Computed properties of AgTaTe3 (Cmcm)

This crystal was derived from AgTaS3 (Cmcm) by replacing S by Te.

How was it computed?
Structure relaxed by r2SCAN in the program VASP. Also run on that structure: the hybrid HSE06 (VASP). Relaxed separately: PBEsol (VASP) and the machine-learned potential PET-OMat-S.

Computing times, on virtual CPUs of a shared AMD EPYC server
Method | k-points | One run
r2SCAN (VASP) | 8×8×4 | not given
r2SCAN (GPAW) | 8×8×4 | 11 min on 8 CPUs
PBEsol (VASP) | 8×8×4 | not given
HSE06 (VASP) | 8×8×4 | not given
PET-OMat-S | n/a | under 1 s on 1 CPU
One run is the wall time to compute the 10-atom cell from scratch, at fixed geometry with those k-points, plus any analysis of its bands, orbitals and charges, which differs between methods. HSE06 (VASP) takes its exact exchange from every second k-point along each axis.

HSE06 tends to make a metal's bands too wide and its moments too large, so a GGA is often nearer to measurement. The density of states is a broadened average over interpolated bands, and can be 20% or more from the value at the Fermi level itself.

Where are the atoms?
The crystal is orthorhombic (Cmcm). Its primitive cell in extended XYZ format, in Å:
10
Lattice="-3.7915 0 0 -1.8958 7.7813 0 0 0 -8.8908" pbc="T T T"
Te -1.896 6.261 -6.668
Te -3.792 1.521 -2.223
Te -3.792 5.159 -3.84
Te -1.896 2.622 -5.051
Te -1.896 2.622 -8.285
Te -3.792 5.159 -0.606
Ag 0 0 0
Ag 0 0 -4.445
Ta -3.792 4.097 -6.668
Ta -1.896 3.684 -2.223

What does the calculation predict?
Property | r2SCAN | HSE06 | PBEsol | PET-OMat-S
Formation energy (eV/atom) | −0.250 | n/a | −0.221 | −0.185
Volume per atom (Å³) | 26.23 | n/a | 24.87 | 26.49
Bulk modulus (GPa) | n/a | n/a | 68 | 49
Density of states at E_F (states/eV per atom) | 0.13 | 0.06 | 0.21 | n/a
Shear modulus (GPa) | n/a | n/a | 31 | 22
Debye temperature from elasticity (K) | n/a | n/a | 211 | 180
Highest phonon at Γ (cm⁻¹) | n/a | n/a | 206 | 189

It has no band gap in r2SCAN, and the states at the Fermi level are mainly Te p and Ta d. It has none in HSE06 either.

What is known of its stability?
At 0 K, PBEsol finds it unstable, with imaginary vibration in a supercell of 20 atoms (down to 27i cm⁻¹).